Computed properties of Nb3V2N5 (C2/m)

Nb3V2N5 was modelled from Nb3Cr2N5 (C2/m; itself made from NbN by substitution) by replacing Cr by V.

How was it computed?
We optimised the atoms and lattice with plane-wave PBE, keeping the symmetry. We then ran the hybrid HSE06 on the result. For comparison we relaxed it with the machine-learned potential PET-OMat-S.

Computing times, on virtual CPUs of a shared Intel Xeon (Granite Rapids) server
Method | k-points | One run
PBE | 9×9×6 | 4 min on 2 CPUs
HSE06 | 5×5×4 | 2.5 min on 12 CPUs
PET-OMat-S | n/a | under 1 s on 1 CPU
One run is the wall time to compute the 10-atom cell from scratch, at fixed geometry with those k-points, plus any analysis of its bands, orbitals and charges, which differs between methods.

A machine-learned potential finds that this structure, once disturbed, distorts and gains at least 34 meV per atom. Bulk Nb3V2N5 was computed with parallel spins. At its relaxed geometry under PBE, the lower of two antiparallel starts ends about 20 meV per magnetic atom lower, so the moment, gap and stability given are not the ground state's.

Where are the atoms?
{"space_group": "C2/m (No. 12)", "abc_angstrom": [9.664, 4.313, 6.815], "angles": [90, 134.82, 90], "sites": [["N", "4i", 0.0803, 0, 0.3883], ["N", "4i", 0.3004, 0, 0.1843], ["N", "2b", 0, 0.5, 0], ["V", "4i", 0.2099, 0, 0.7879], ["Nb", "4i", 0.3913, 0, 0.5882], ["Nb", "2a", 0, 0, 0]]}

What does the calculation predict?
Property | Method and value
Formation energy (eV/atom) | PBE gives −0.948, PET-OMat-S gives −0.952
Spin moment per atom (μB) | PBE gives 0.16, HSE06 gives 0.35
Volume per atom (Å³) | PBE gives 10.07, PET-OMat-S gives 10.23
Bulk modulus (GPa) | PET-OMat-S gives 267

It has no band gap in PBE, and the states at the Fermi level are mainly V d and Nb d.

What is known of its stability?
At 0 K, PET-OMat-S finds it unstable, with imaginary vibration at the zone centre (down to 97i cm⁻¹).